Crystal record: LiAgMn2O4 (P2/m)

This crystal was derived from LiAgNi2O4 (P2/m; itself made from LiNiO2 by substitution) by replacing Ni by Mn.

PBE: plane-wave DFT (VASP), gave the structure

Computing times, on virtual CPUs of a shared server
Method | k-points | One run
PBE (VASP) | 8×13×8 | 3 min on 12 CPUs
One run is the wall time to compute the 8-atom cell from scratch, at fixed geometry with those k-points, plus any analysis of its bands, orbitals and charges, which differs between methods.

The cell's proportions changed by 24% as it relaxed. PBE often misses the gap of magnetic compounds like this one. The formation energy's elemental references include antiferromagnetic fcc Mn. The spins were started parallel, and another order may lie lower.

The crystal is monoclinic (P2/m). Its primitive cell in extended XYZ format, in Å:
8
Lattice="6.145 0 -0.206 0 2.8572 0 -2.0757 0 5.1581" pbc="T T T"
Li 3.072 1.429 -0.103
O 4.187 0 1.472
O -0.118 0 3.48
O 1.604 1.429 1.256
O 2.465 1.429 3.696
Mn 2.035 0 2.476
Mn -1.038 1.429 2.579
Ag 0 0 0

Mn has 4 O at 1.92 to 1.93 Å; Ag has 6 O at 2.49 to 2.58 Å.

Method | Formation energy (eV/atom) | Spin moment per atom (μB) | Volume per atom (Å³)
PBE | −1.398 | 0.99 | 11.17

It has no band gap in PBE. The machine-learned potential PET-OMat-S has no result, as it relaxes the crystal to another structure.